Relaxed structures: Sb3AsS6

In a sheet of Sb3AsS6, one S atom in 18 (site 4 of 6) was replaced by Se, Te or I. All runs used one cell of 30 atoms, in which the atoms and the in-plane lattice relaxed.

A sheet of Sb3AsS6, relaxed in PBEsol:
30
Lattice="11.2155 0 0 0 9.957 0 0 0 17.8977" pbc="T T F"
S 1.869 5.46 6.331
S 5.608 5.46 6.331
S 9.346 5.46 6.331
Sb 0 7.1 7.221
Sb 3.739 7.1 7.221
Sb 7.477 7.1 7.221
S 0 2.819 7.362
S 3.739 2.819 7.362
S 7.477 2.819 7.362
As 1.869 4.102 8.268
As 5.608 4.102 8.268
As 9.346 4.102 8.268
S 1.869 8.807 8.506
S 5.608 8.807 8.506
S 9.346 8.807 8.506
S 0 5.881 9.329
S 3.739 5.881 9.329
S 7.477 5.881 9.329
Sb 0 1.085 9.519
Sb 3.739 1.085 9.519
Sb 7.477 1.085 9.519
S 1.869 2.41 10.585
S 5.608 2.41 10.585
S 9.346 2.41 10.585
Sb 1.869 7.76 10.726
Sb 5.608 7.76 10.726
Sb 9.346 7.76 10.726
S 0 9.291 11.629
S 3.739 9.291 11.629
S 7.477 9.291 11.629

A sheet of Sb3AsS6, relaxed in r2SCAN (doubtful: it relaxed to a cell whose proportions differ from the given one's by over 8%):
30
Lattice="11.2024 0 0 0 11.0528 0 0 0 17.8977" pbc="T T F"
S 1.867 6.061 6.475
S 5.601 6.061 6.475
S 9.335 6.061 6.475
Sb 0 7.844 7.26
Sb 3.734 7.844 7.26
Sb 7.468 7.844 7.26
S 0 3.38 7.457
S 3.734 3.38 7.457
S 7.468 3.38 7.457
As 1.867 4.649 8.271
As 5.601 4.649 8.271
As 9.335 4.649 8.271
S 1.867 9.587 8.379
S 5.601 9.587 8.379
S 9.335 9.587 8.379
S 0 6.793 9.43
S 3.734 6.793 9.43
S 7.468 6.793 9.43
Sb 0 1.122 9.529
Sb 3.734 1.122 9.529
Sb 7.468 1.122 9.529
Sb 1.867 8.653 10.63
Sb 5.601 8.653 10.63
Sb 9.335 8.653 10.63
S 1.867 2.31 10.667
S 5.601 2.31 10.667
S 9.335 2.31 10.667
S 0 10.339 11.377
S 3.734 10.339 11.377
S 7.468 10.339 11.377

A sheet of Sb3AsS6, relaxed in HSE06 (doubtful: it relaxed to a cell whose proportions differ from the given one's by over 8%):
30
Lattice="11.1551 0 0 0 11.0913 0 0 0 17.8977" pbc="T T F"
S 1.859 6.089 6.507
S 5.578 6.089 6.507
S 9.296 6.089 6.507
Sb 0 7.861 7.268
Sb 3.718 7.861 7.268
Sb 7.437 7.861 7.268
S 0 3.423 7.479
S 3.718 3.423 7.479
S 7.437 3.423 7.479
As 1.859 4.675 8.295
As 5.578 4.675 8.295
As 9.296 4.675 8.295
S 1.859 9.615 8.37
S 5.578 9.615 8.37
S 9.296 9.615 8.37
S 0 6.837 9.436
S 3.718 6.837 9.436
S 7.437 6.837 9.436
Sb 0 1.097 9.519
Sb 3.718 1.097 9.519
Sb 7.437 1.097 9.519
S 1.859 2.286 10.647
S 5.578 2.286 10.647
S 9.296 2.286 10.647
Sb 1.859 8.69 10.609
Sb 5.578 8.69 10.609
Sb 9.296 8.69 10.609
S 0 10.376 11.346
S 3.718 10.376 11.346
S 7.437 10.376 11.346

Se substituting for S (site 4 of 6) in a sheet of Sb3AsS6, 1 in 18, relaxed in PBEsol:
30
Lattice="11.2474 0 0 0 9.9372 0 0 0 17.8977" pbc="T T F"
S 1.867 5.457 6.316
S 5.624 5.469 6.318
S 9.38 5.457 6.316
Sb 0 7.055 7.241
Sb 3.745 7.075 7.233
Sb 7.503 7.075 7.233
S 0 2.788 7.342
S 3.792 2.788 7.324
S 7.455 2.788 7.324
As 1.896 4.061 8.247
As 5.624 4.078 8.25
As 9.351 4.061 8.247
S 1.871 8.796 8.533
S 5.624 8.789 8.507
S 9.376 8.796 8.533
S 3.735 5.847 9.335
S 7.512 5.847 9.335
Sb 0 1.089 9.495
Sb 3.759 1.087 9.489
Sb 7.489 1.087 9.489
Se 0 5.752 9.474
S 1.884 2.431 10.541
S 9.363 2.431 10.541
S 5.624 2.424 10.552
Sb 5.624 7.771 10.737
Sb 1.894 7.789 10.768
Sb 9.354 7.789 10.768
S 3.781 9.323 11.644
S 7.466 9.323 11.644
S 0 9.3 11.653

Se substituting for S (site 4 of 6) in a sheet of Sb3AsS6, 1 in 18, relaxed in r2SCAN (doubtful: it relaxed to a cell whose proportions differ from the given one's by over 8%):
30
Lattice="11.3131 0 0 0 11.1232 0 0 0 17.8977" pbc="T T F"
S 1.944 6.086 6.465
S 9.369 6.086 6.465
S 5.657 6.045 6.592
Sb 3.797 7.828 7.336
Sb 7.516 7.828 7.336
Sb 0 7.907 7.272
S 0 3.476 7.432
S 3.913 3.283 7.458
S 7.4 3.283 7.458
As 5.657 4.522 8.332
As 1.758 4.769 8.292
As 9.555 4.769 8.292
S 1.802 9.571 8.371
S 5.657 9.6 8.413
S 9.512 9.571 8.371
Sb 3.753 1.313 9.28
Sb 7.56 1.313 9.28
Se 0 6.472 9.43
Sb 0 1.148 9.519
S 3.712 6.862 9.542
S 7.601 6.862 9.542
S 5.657 2.245 10.577
S 1.907 2.384 10.569
S 9.406 2.384 10.569
Sb 5.657 8.702 10.676
Sb 1.947 8.859 10.716
Sb 9.366 8.859 10.716
S 3.762 10.393 11.365
S 7.551 10.393 11.365
S 0 10.563 11.4

Se substituting for S (site 4 of 6) in a sheet of Sb3AsS6, 1 in 18, relaxed in HSE06 (doubtful: it relaxed to a cell whose proportions differ from the given one's by over 8%):
30
Lattice="11.2802 0 0 0 11.1498 0 0 0 17.8977" pbc="T T F"
S 1.938 6.1 6.486
S 9.342 6.1 6.486
S 5.64 6.044 6.63
Sb 3.791 7.822 7.344
Sb 7.489 7.822 7.344
Sb 0 7.945 7.283
S 3.902 3.316 7.493
S 7.378 3.316 7.493
S 0 3.512 7.462
As 1.744 4.808 8.314
As 9.536 4.808 8.314
As 5.64 4.543 8.375
S 1.798 9.582 8.358
S 5.64 9.596 8.405
S 9.482 9.582 8.358
Sb 3.744 1.339 9.248
Sb 7.536 1.339 9.248
Se 0 6.508 9.424
Sb 0 1.128 9.508
S 3.685 6.876 9.541
S 7.595 6.876 9.541
S 5.64 2.242 10.559
S 1.899 2.36 10.553
S 9.381 2.36 10.553
Sb 5.64 8.747 10.673
Sb 1.946 8.877 10.694
Sb 9.334 8.877 10.694
S 3.755 10.407 11.34
S 7.526 10.407 11.34
S 0 10.574 11.366

Se substituting for S (site 4 of 6) in a sheet of Sb3AsS6, 1 in 18, relaxed in HISS (doubtful: it relaxed to a cell whose proportions differ from the given one's by over 8%):
30
Lattice="11.2575 0 0 0 11.427 0 0 0 17.8977" pbc="T T F"
S 1.967 6.254 6.535
S 9.29 6.254 6.535
S 5.629 6.146 6.744
Sb 0 8.223 7.324
Sb 3.799 7.942 7.376
Sb 7.458 7.942 7.376
S 3.928 3.41 7.533
S 7.329 3.41 7.533
S 0 3.715 7.506
As 1.695 5.016 8.344
As 9.562 5.016 8.344
S 1.782 9.748 8.337
S 9.476 9.748 8.337
As 5.629 4.614 8.435
S 5.629 9.751 8.416
Sb 3.731 1.445 9.136
Sb 7.527 1.445 9.136
Se 0 6.68 9.393
Sb 0 1.145 9.488
S 3.641 7.107 9.59
S 7.617 7.107 9.59
S 5.629 2.188 10.507
S 1.899 2.357 10.503
S 9.359 2.357 10.503
Sb 5.629 8.991 10.686
Sb 1.949 9.129 10.691
Sb 9.308 9.129 10.691
S 3.736 10.627 11.281
S 7.522 10.627 11.281
S 0 10.865 11.28

Te substituting for S (site 4 of 6) in a sheet of Sb3AsS6, 1 in 18, relaxed in PBEsol:
30
Lattice="11.3458 0.0305 0 0.0289 9.9928 0 0 0 17.8977" pbc="T T F"
S 5.626 5.566 6.336
S 9.487 5.556 6.291
S 1.905 5.511 6.38
Sb 7.576 7.106 7.238
S 0.22 2.735 7.321
S 3.882 2.768 7.284
S 7.406 2.866 7.274
Sb 3.769 7.141 7.297
Sb 11.332 7.069 7.312
As 1.923 3.999 8.238
As 5.636 4.08 8.231
As 9.261 4.155 8.266
S 5.753 8.828 8.522
S 9.447 8.842 8.552
S 1.848 8.886 8.578
S 7.668 5.744 9.292
Sb 3.798 1.077 9.412
Sb 11.335 1.172 9.422
Sb 7.53 1.107 9.464
S 3.804 6.018 9.452
Te 11.315 5.623 9.738
S 9.38 2.563 10.444
S 1.918 2.375 10.512
S 5.637 2.43 10.495
Sb 1.926 7.87 10.793
Sb 5.677 7.916 10.788
Sb 9.437 7.994 10.855
S 7.527 9.584 11.639
S 3.879 9.427 11.653
S 11.327 9.414 11.69

Te substituting for S (site 4 of 6) in a sheet of Sb3AsS6, 1 in 18, relaxed in r2SCAN (doubtful: it relaxed to a cell whose proportions differ from the given one's by over 8%):
30
Lattice="11.4756 -0.0738 0 -0.0659 11.2063 0 0 0 17.8977" pbc="T T F"
S 9.494 6.153 6.422
S 5.512 6.27 6.443
S 1.911 6.125 6.646
S 3.887 3.326 7.187
Sb 7.509 7.956 7.245
S 7.338 3.553 7.253
S 0.462 3.216 7.401
Sb 3.652 7.911 7.389
Sb 11.359 7.781 7.493
As 5.533 4.653 8.108
As 2.12 4.461 8.246
As 8.967 4.919 8.232
S 9.46 9.497 8.435
S 5.833 9.656 8.404
S 1.744 9.637 8.591
Sb 0.085 1.453 9.205
S 7.61 6.522 9.242
Sb 3.916 1.019 9.47
Sb 7.758 1.117 9.51
S 3.865 7.041 9.645
Te 11.389 6.44 9.931
S 5.788 2.335 10.481
S 9.669 2.445 10.466
S 2.025 2.204 10.59
Sb 5.548 8.871 10.685
Sb 1.675 8.741 10.848
Sb 9.4 8.931 10.848
S 3.889 10.564 11.407
S 7.631 10.718 11.411
S 11.3 10.292 11.534

I substituting for S (site 4 of 6) in a sheet of Sb3AsS6, 1 in 18, relaxed in PBEsol:
30
Lattice="11.3009 0 0 0 10.4477 0 0 0 17.8977" pbc="T T F"
S 1.847 5.768 6.484
S 5.65 5.803 6.465
S 9.454 5.768 6.484
Sb 0 7.408 7.2
S 0 3.057 7.347
S 3.844 3.1 7.302
S 7.457 3.1 7.302
Sb 3.731 7.424 7.319
Sb 7.57 7.424 7.319
As 1.943 4.139 8.271
As 9.358 4.139 8.271
As 5.65 4.303 8.291
S 5.65 9.188 8.445
S 1.802 9.123 8.519
S 9.499 9.123 8.519
Sb 3.778 1.031 9.332
Sb 7.522 1.031 9.332
Sb 0 1.064 9.365
S 3.761 6.341 9.498
S 7.54 6.341 9.498
I 0 5.893 9.919
S 5.65 2.302 10.409
S 1.913 2.362 10.404
S 9.388 2.362 10.404
Sb 5.65 8.085 10.61
Sb 1.937 8.37 10.848
Sb 9.364 8.37 10.848
S 3.82 9.924 11.445
S 7.48 9.924 11.445
S 0 9.969 11.537

I substituting for S (site 4 of 6) in a sheet of Sb3AsS6, 1 in 18, relaxed in r2SCAN (doubtful: it relaxed to a cell whose proportions differ from the given one's by over 8%):
30
Lattice="11.3194 0 0 0 11.7347 0 0 0 17.8977" pbc="T T F"
S 5.66 6.511 6.618
S 1.963 6.431 6.696
S 9.357 6.431 6.696
S 3.887 3.594 7.129
S 7.433 3.594 7.129
Sb 3.758 8.226 7.429
Sb 7.562 8.226 7.429
S 0 3.721 7.463
Sb 0 8.123 7.55
As 5.66 4.735 8.114
As 2.183 4.679 8.211
As 9.136 4.679 8.211
S 5.66 10.086 8.449
S 1.791 9.976 8.45
S 9.529 9.976 8.45
Sb 0 1.587 9.01
Sb 3.749 1.022 9.363
Sb 7.57 1.022 9.363
S 3.818 7.355 9.7
S 7.501 7.355 9.7
I 0 6.764 10.009
S 1.922 2.465 10.31
S 9.398 2.465 10.31
S 5.66 2.257 10.361
Sb 5.66 8.879 10.542
Sb 1.85 9.718 10.886
Sb 9.469 9.718 10.886
S 3.713 11.242 11.347
S 7.607 11.242 11.347
S 0 11.375 11.271

I substituting for S (site 4 of 6) in a sheet of Sb3AsS6, 1 in 18, relaxed in HSE06 (doubtful: it relaxed to a cell whose proportions differ from the given one's by over 8%):
30
Lattice="11.343 0 0 0 11.7436 0 0 0 17.8977" pbc="T T F"
S 5.672 6.478 6.621
S 2.003 6.432 6.702
S 9.34 6.432 6.702
S 3.918 3.599 7.151
S 7.425 3.599 7.151
Sb 3.781 8.14 7.4
Sb 7.563 8.14 7.4
S 0 3.803 7.509
Sb 0 8.287 7.649
As 5.672 4.708 8.143
As 2.22 4.721 8.213
As 9.123 4.721 8.213
S 5.672 10.106 8.437
S 1.795 9.974 8.461
S 9.548 9.974 8.461
Sb 0 1.683 8.949
Sb 3.746 0.998 9.363
Sb 7.597 0.998 9.363
S 3.841 7.337 9.682
S 7.502 7.337 9.682
I 0 6.806 9.995
S 5.672 2.218 10.341
S 1.926 2.459 10.289
S 9.417 2.459 10.289
Sb 5.672 8.873 10.482
Sb 1.841 9.732 10.904
Sb 9.502 9.732 10.904
S 3.689 11.254 11.344
S 7.654 11.254 11.344
S 0 11.35 11.287
